Computed properties of ZrTa3Al2C2 (P3m1)

This crystal was derived from ZrTi3Al2C2 (P3m1; itself made from Ti3NbAl2C2 by substitution) by replacing Ti by Ta.

How was it computed?
r2SCAN: meta-GGA DFT (VASP), gave the structure
PET-OMat-S: machine-learned potential, relaxed for itself

Computing times, on virtual CPUs of a shared Intel Xeon server
Method | k-points | One run
r2SCAN (VASP) | 13×13×3 | not given
r2SCAN (GPAW) | 13×13×3 | 3 min on 8 CPUs
PET-OMat-S | n/a | under 1 s on 1 CPU
One run is the wall time to compute the 8-atom cell from scratch, at fixed geometry with those k-points, plus any analysis of its bands, orbitals and charges, which differs between methods.

The formation energy's elemental references include diamond-cubic C. The density of states is a broadened average over interpolated bands, and can be 20% or more from the value at the Fermi level itself.

Where are the atoms?
{"space_group": "P3m1 (No. 156)", "abc_angstrom": [3.125, 3.125, 14.125], "angles": [90, 90, 120], "sites": [["C", "1c", 0.6667, 0.3333, 0.4905], ["C", "1c", 0.6667, 0.3333, 0.0033], ["Al", "1b", 0.3333, 0.6667, 0.2478], ["Al", "1a", 0, 0, 0.758], ["Ta", "1a", 0, 0, 0.405], ["Ta", "1a", 0, 0, 0.0915], ["Ta", "1b", 0.3333, 0.6667, 0.9156], ["Zr", "1b", 0.3333, 0.6667, 0.5882]]}

What does the calculation predict?
Formation energy (eV/atom): r2SCAN gives −0.654, PET-OMat-S gives −0.596
Volume per atom (Å³): r2SCAN gives 14.93, PET-OMat-S gives 15.18
Bulk modulus (GPa): PET-OMat-S gives 165
Density of states at E_F (states/eV per atom): r2SCAN gives 0.32

It has no band gap in r2SCAN, and the states at the Fermi level are mainly Ta d and Zr d.

What is known of its stability?
At 0 K, PET-OMat-S finds no imaginary vibration in a supercell of 32 atoms.